Relaxed structures: IrAgBi2O8

One point defect at a time was put into IrAgBi2O8: O vacancy (site 2 of 3); Ir-on-Bi antisite. The perfect cell has 24 atoms. Its lattice was held, and the atoms relaxed.

IrAgBi2O8 (P2/m), relaxed in r2SCAN (our DFT code):
{"group": "P2/m", "cell": {"a": 4.753, "b": 6.964, "c": 4.788, "beta": 91.31}, "sites": [["Ag", "1a", 0, 0, 0], ["Bi", "2l", 0.5, 0.2513, 0.5], ["Ir", "1b", 0, 0.5, 0], ["O", "2m", 0.2912, 0, 0.3175], ["O", "2n", 0.2566, 0.5, 0.3148], ["O", "4o", 0.2077, 0.2872, 0.8429]]}

IrAgBi2O8 (P2/m), relaxed in PBEsol (our DFT code):
{"group": "P2/m", "cell": {"a": 4.765, "b": 6.957, "c": 4.795, "beta": 91.69}, "sites": [["Ag", "1a", 0, 0, 0], ["Bi", "2l", 0.5, 0.2511, 0.5], ["Ir", "1b", 0, 0.5, 0], ["O", "2m", 0.2841, 0, 0.3192], ["O", "2n", 0.2413, 0.5, 0.3234], ["O", "4o", 0.213, 0.2889, 0.8537]]}

IrAgBi2O8 (P2/m), relaxed in vdW-DF2 (SIESTA):
{"group": "P2/m", "cell": {"a": 4.905, "b": 7.255, "c": 5.072, "beta": 91.91}, "sites": [["Ag", "1a", 0, 0, 0], ["Bi", "2l", 0.5, 0.2508, 0.5], ["Ir", "1b", 0, 0.5, 0], ["O", "2m", 0.271, 0, 0.3291], ["O", "2n", 0.2162, 0.5, 0.3283], ["O", "4o", 0.2242, 0.2963, 0.8701]]}

A neutral O vacancy (site 2 of 3) in IrAgBi2O8 (P2/m), 24-atom cell, relaxed in r2SCAN (our DFT code) (doubtful: the result may have an error that comes from the set-up or the analysis):
23
Lattice="-4.6317 0 -4.7987 4.8751 0 -4.7748 0 -6.9638 0" pbc="T T T"
O 1.391 0 -8.304
Bi -2.165 -5.208 -7.082
Bi -2.165 -1.755 -7.082
O -0.857 -3.482 -6.326
O -1.092 0 -6.27
O 1.3 -4.905 -5.43
O 1.3 -2.059 -5.43
O -3.504 -4.816 -5.331
O -3.504 -2.148 -5.331
Ag 4.612 0 -4.981
Ir 4.716 -3.482 -4.911
Ir 0.227 -3.482 -4.744
Ag 0.204 0 -4.708
O -0.811 -4.94 -4.02
O -0.811 -2.023 -4.02
O 3.945 -4.901 -3.937
O 3.945 -2.063 -3.937
O 1.303 -3.482 -3.143
O 1.452 0 -3.124
Bi -2.566 -5.247 -2.68
Bi -2.566 -1.717 -2.68
O -1.61 0 -1.8
O -1.161 -3.482 -1.594

A neutral O vacancy (site 2 of 3) in IrAgBi2O8 (P2/m), 24-atom cell, relaxed in PBEsol (our DFT code) (doubtful: the result may have an error that comes from the set-up or the analysis):
23
Lattice="-4.627 0 -4.7896 4.9023 0 -4.7968 0 -6.9569 0" pbc="T T T"
O 1.381 0 -8.253
Bi -2.158 -5.207 -6.99
Bi -2.158 -1.75 -6.99
O -0.698 -3.478 -6.426
O -0.997 0 -6.28
O 1.368 -4.904 -5.443
O 1.368 -2.053 -5.443
O -3.537 -4.796 -5.197
O -3.537 -2.161 -5.197
Ir 4.674 -3.478 -4.876
Ag 4.617 0 -4.944
Ir 0.281 -3.478 -4.787
Ag 0.262 0 -4.717
O -0.816 -4.925 -4.149
O -0.816 -2.032 -4.149
O 3.788 -4.899 -4.041
O 3.788 -2.058 -4.041
O 1.271 -3.478 -3.151
O 1.482 0 -3.12
Bi -2.518 -5.235 -2.672
Bi -2.518 -1.722 -2.672
O -1.526 0 -1.81
O -1.063 -3.478 -1.656

A neutral O vacancy (site 2 of 3) in IrAgBi2O8 (P2/m), 24-atom cell, relaxed in vdW-DF2 (SIESTA) (doubtful: the result may have an error that comes from the set-up or the analysis):
23
Lattice="-4.7509 0 -5.0545 5.0582 0 -5.0849 0 -7.2551 0" pbc="T T T"
O 1.431 0 -8.687
Bi -2.18 -5.431 -7.19
Bi -2.18 -1.825 -7.19
O -0.468 -3.628 -6.956
O -0.884 0 -6.659
O 1.522 -5.079 -5.745
O 1.522 -2.176 -5.745
O -3.748 -4.975 -5.266
O -3.748 -2.28 -5.266
Ag 4.719 0 -5.21
Ir 0.385 -3.628 -5.128
Ir 4.668 -3.628 -5.089
Ag 0.378 0 -4.939
O -0.893 -5.077 -4.633
O -0.893 -2.178 -4.633
O 3.624 -5.036 -4.375
O 3.624 -2.219 -4.375
O 1.207 -3.628 -3.377
O 1.588 0 -3.175
Bi -2.513 -5.466 -2.879
Bi -2.513 -1.79 -2.879
O -1.423 0 -2.018
O -0.966 -3.628 -1.761

A neutral Ir-on-Bi antisite in IrAgBi2O8 (P2/m), 24-atom cell, relaxed in r2SCAN (our DFT code):
24
Lattice="-4.6317 0 -4.7987 4.8751 0 -4.7748 0 -6.9638 0" pbc="T T T"
O 1.575 -3.591 -8.167
O 1.68 -6.608 -8.049
O -1.279 -0.048 -6.256
O -1.196 -3.561 -6.193
O 1.159 -4.987 -5.78
O -3.697 -4.969 -5.661
O -3.752 -1.991 -5.659
O 1.042 -2.133 -5.636
Ir 0.122 -3.577 -4.787
Ag 0.122 -0.072 -4.787
O 3.94 -4.969 -3.912
O -0.799 -2.133 -3.938
O 3.996 -1.991 -3.915
O -0.915 -4.987 -3.793
O 1.439 -3.561 -3.38
O 1.522 -0.048 -3.318
Bi 2.438 -5.274 -2.387
Ir -2.316 -5.086 -2.399
Bi 2.438 -1.806 -2.387
Bi -2.316 -1.616 -2.399
O -1.437 -6.608 -1.524
O -1.331 -3.591 -1.406
Ag 0 -6.841 0
Ir 0 -3.518 0

A neutral Ir-on-Bi antisite in IrAgBi2O8 (P2/m), 24-atom cell, relaxed in PBEsol (our DFT code):
24
Lattice="-4.627 0 -4.7896 4.9023 0 -4.7968 0 -6.9569 0" pbc="T T T"
O 1.606 -3.584 -8.178
O 1.705 -6.576 -8.063
O -1.162 -3.565 -6.191
O -1.247 -0.072 -6.245
O 1.185 -4.978 -5.79
O -3.695 -4.945 -5.642
O 1.064 -2.142 -5.643
O -3.752 -1.99 -5.641
Ir 0.138 -3.573 -4.793
Ag 0.138 -0.094 -4.793
O 3.97 -4.945 -3.944
O -0.789 -2.142 -3.943
O 4.027 -1.99 -3.946
O -0.91 -4.978 -3.796
O 1.438 -3.565 -3.396
O 1.522 -0.072 -3.342
Bi 2.451 -5.291 -2.398
Ir -2.313 -5.068 -2.395
Bi 2.451 -1.813 -2.398
Bi -2.313 -1.604 -2.395
O -1.43 -6.576 -1.523
O -1.331 -3.584 -1.409
Ag 0 -6.826 0
Ir 0 -3.51 0

A neutral Ir-on-Bi antisite in IrAgBi2O8 (P2/m), 24-atom cell, relaxed in vdW-DF2 (SIESTA):
24
Lattice="-4.7509 0 -5.0545 5.0582 0 -5.0849 0 -7.2551 0" pbc="T T T"
O 1.568 -3.723 -8.532
O 1.679 -6.815 -8.412
O -1.105 -0.11 -6.747
O -0.953 -3.736 -6.647
O 1.377 -5.183 -6.062
O -3.791 -2.131 -5.862
O -3.648 -5.064 -5.79
O 1.256 -2.23 -5.786
Ir 0.154 -3.675 -5.07
Ag 0.154 -0.086 -5.07
O -0.949 -2.23 -4.353
O 3.956 -5.064 -4.35
O 4.099 -2.131 -4.278
O -1.07 -5.183 -4.078
O 1.26 -3.736 -3.492
O 1.412 -0.11 -3.393
Bi 2.529 -5.56 -2.542
Ir -2.375 -5.31 -2.527
Bi 2.529 -1.923 -2.542
Bi -2.375 -1.736 -2.527
O -1.372 -6.815 -1.727
O -1.26 -3.723 -1.607
Ag 0 -7.124 0
Ir 0 -3.665 0
